Crystal record: MgCd4Se5 (R3m)

The starting structure is that of CdSe (F-43m), with 1/5 of the Cd replaced by Mg in one ordered arrangement.

Method
Structure relaxed by PBE in the program VASP. Also run on that structure: r2SCAN+D3(BJ) (VASP). Relaxed separately: the machine-learned potential PET-OMat-S.

Computing times, on virtual CPUs of a shared server
Method | k-points | One run
PBE (VASP) | 6×6×6 | 3.1 min on 1 CPU
r2SCAN+D3(BJ) (VASP) | 6×6×6 | 15 min on 4 CPUs
PET-OMat-S | n/a | under 1 s on 1 CPU
One run is the wall time to compute the 10-atom cell from scratch, at fixed geometry with those k-points, plus any analysis of its bands, orbitals and charges, which differs between methods.

Structure
The crystal is trigonal (R3m). Its primitive cell in fractional coordinates:
a, b, c = 4.359, 4.359, 17.94 Å; α, β, γ = 96.98°, 96.98°, 60°
Mg 0.5995 0.5995 0.7985
Se 0.6482 0.6482 0.9446
Se 0.2519 0.2519 0.7558
Se 0.8509 0.8509 0.5526
Se 0.45 0.45 0.35
Se 0.0491 0.0491 0.1474
Cd 0.9988 0.9988 0.9964
Cd 0.2015 0.2015 0.6045
Cd 0.8005 0.8005 0.4015
Cd 0.3996 0.3996 0.1988

Mg has 4 Se at 2.59 to 2.63 Å; Cd has 4 Se at 2.68 to 2.69 Å.

Stability
At 0 K, PBE finds a vibration that is very soft or unstable.

Properties
Property | PBE | PET-OMat-S | r2SCAN+D3(BJ)
Band gap (eV) | 0.73 | n/a | 1.21
Formation energy (eV/atom) | −0.746 | −0.748 | n/a
Volume per atom (Å³) | 29.22 | 29.29 | n/a
Bulk modulus (GPa) | 45 | 45 | n/a
Harmonic-mean electron mass (m_e) | 0.080 | n/a | n/a
Harmonic-mean hole mass (m_e) | 0.23 | n/a | n/a
Shear modulus (GPa) | 15 | 15 | n/a
Debye temperature from elasticity (K) | 191 | 192 | n/a
Highest TO phonon at Γ (cm⁻¹) | 287 | 286 | n/a

In PBE the gap is direct; the valence edge is mainly Se p; the conduction edge is mainly Cd s and Se s.